Relaxed structures: In3Ga2Te5

In In3Ga2Te5, one Ga atom in 6 was replaced by Fe, Zn or Hg. All runs used one cell of 30 atoms, in which the atoms and the lattice relaxed.

In3Ga2Te5 (C2/m), relaxed in PBEsol:
{"group": "C2/m", "cell": {"a": 7.374, "b": 4.261, "c": 17.539, "beta": 98.21}, "sites": [["Ga", "4i", 0.101, 0, 0.303], ["In", "2d", 0, 0.5, 0.5], ["In", "4i", 0.2019, 0.5, 0.1053], ["Te", "2a", 0, 0, 0], ["Te", "4i", 0.0972, 0.5, 0.7923], ["Te", "4i", 0.201, 0, 0.6036]]}

Fe substituting for Ga in In3Ga2Te5 (C2/m), 1 in 6, spin-polarized, relaxed in PBEsol:
30
Lattice="-6.3207 -3.6492 -0.0071 6.322 -3.6516 0.0035 2.1213 1.2247 17.4638" pbc="T T T"
In -4.191 -2.442 1.814
In -0.017 -2.444 1.829
In 4.218 -2.41 1.822
Te 0.011 -4.876 3.618
Te 4.212 -4.855 3.621
Te 2.112 -1.215 3.622
Ga -2.075 -3.632 5.293
Ga 2.088 -3.634 5.305
Ga 0.004 -0.026 5.305
Te 2.113 -6.081 6.925
Te 4.22 -2.432 6.929
Te 0.012 -2.427 6.988
In 0.007 -4.936 8.783
In 4.159 -4.829 8.787
In 2.178 -1.176 8.786
Te 1.953 -3.551 10.694
Te -1.932 -3.549 10.694
Te 0.009 -0.184 10.694
Ga -4.204 -2.429 12.17
Fe 0.009 -2.428 12.189
Ga 4.223 -2.428 12.178
Te 0.012 -4.679 13.676
Te -1.938 -1.301 13.676
Te 1.957 -1.304 13.677
In -2.158 -3.68 15.566
In 2.184 -3.681 15.57
In 6.334 -3.57 15.573
Te 0.011 -2.427 17.395
Te 4.229 -2.426 17.461
Te 2.121 1.225 17.461

Zn substituting for Ga in In3Ga2Te5 (C2/m), 1 in 6, relaxed in PBEsol:
30
Lattice="-6.3674 -3.6762 -0.007 6.3693 -3.6796 0.0035 2.1364 1.2335 17.3671" pbc="T T T"
In -4.238 -2.453 1.817
In -0.004 -2.455 1.824
In 4.248 -2.446 1.824
Te 0.007 -4.907 3.604
Te 4.247 -4.899 3.607
Te 2.126 -1.225 3.607
Ga -2.111 -3.671 5.26
Ga 2.122 -3.673 5.263
Ga 0.004 -0.004 5.263
Te 2.13 -6.127 6.902
Te 4.252 -2.45 6.905
Te 0.008 -2.448 6.912
In 0.009 -4.915 8.698
In 4.241 -4.892 8.701
In 2.144 -1.214 8.701
Te 2.095 -3.652 10.524
Te -2.074 -3.65 10.522
Te 0.008 -0.038 10.524
Ga -4.235 -2.445 12.104
Zn 0.013 -2.445 12.112
Ga 4.256 -2.447 12.111
Te 0.012 -4.855 13.708
Te -2.075 -1.24 13.708
Te 2.095 -1.243 13.711
In -2.123 -3.678 15.516
In 2.15 -3.681 15.519
In 6.38 -3.656 15.522
Te -4.232 -2.443 17.343
Te 0.013 -2.445 17.337
Te 4.259 -2.445 17.35

Hg substituting for Ga in In3Ga2Te5 (C2/m), 1 in 6, relaxed in PBEsol:
30
Lattice="-6.403 -3.6968 -0.0028 6.4018 -3.6946 0.0014 2.1401 1.2356 17.3989" pbc="T T T"
Te -2.137 -3.697 0.002
Te 2.131 -3.696 0.01
Te -0.002 -0.001 0.01
In 2.13 -6.156 1.84
In 0.003 -2.462 1.839
In 4.269 -2.468 1.842
Te -0.002 -4.925 3.609
Te -2.133 -1.235 3.609
Te 2.136 -1.23 3.609
Ga -2.14 -3.699 5.26
Ga 2.141 -3.699 5.258
Ga 6.403 -3.686 5.26
Te -4.265 -2.462 6.888
Te 0.003 -2.462 6.901
Te 4.271 -2.461 6.891
In 0.003 -4.917 8.68
In -2.123 -1.234 8.68
In 2.131 -1.233 8.683
Te -2.174 -3.719 10.462
Te 2.183 -3.719 10.46
Te 6.406 -3.639 10.461
Ga 2.139 -6.155 12.13
Hg 0.005 -2.46 12.13
Ga 4.274 -2.46 12.132
Te 0.003 -4.974 13.824
Te 4.229 -4.9 13.826
Te 2.178 -1.206 13.823
In -2.123 -3.69 15.581
In 2.129 -3.689 15.582
In 0.004 -0.007 15.582

Hg substituting for Ga in In3Ga2Te5 (C2/m), 1 in 6, relaxed in r2SCAN:
30
Lattice="-6.4908 -3.7475 -0.0041 6.4845 -3.7365 0.0021 2.1721 1.254 17.6081" pbc="T T T"
Te -2.165 -3.743 -0.002
Te 2.16 -3.74 0.012
Te 0 0 0.012
In 2.155 -6.232 1.864
In 0.002 -2.492 1.865
In 4.325 -2.495 1.866
Te -0.005 -4.992 3.603
Te 4.318 -4.985 3.605
Te 2.167 -1.243 3.603
Ga -2.17 -3.746 5.323
Ga 2.169 -3.743 5.325
Ga 6.487 -3.727 5.327
Te -4.324 -2.496 6.986
Te -0.001 -2.494 7.01
Te 4.326 -2.489 6.99
In 0 -4.981 8.783
In -2.154 -1.25 8.783
In 2.16 -1.246 8.785
Te -2.206 -3.767 10.556
Te 2.21 -3.764 10.557
Te 6.489 -3.681 10.559
Ga -4.321 -2.495 12.266
Hg 0.005 -2.491 12.276
Ga 4.328 -2.487 12.27
Te 0.005 -5.027 14.047
Te 4.293 -4.959 14.049
Te 2.205 -1.22 14.048
In -2.152 -3.736 15.769
In 2.161 -3.732 15.771
In 0.008 -0.003 15.771
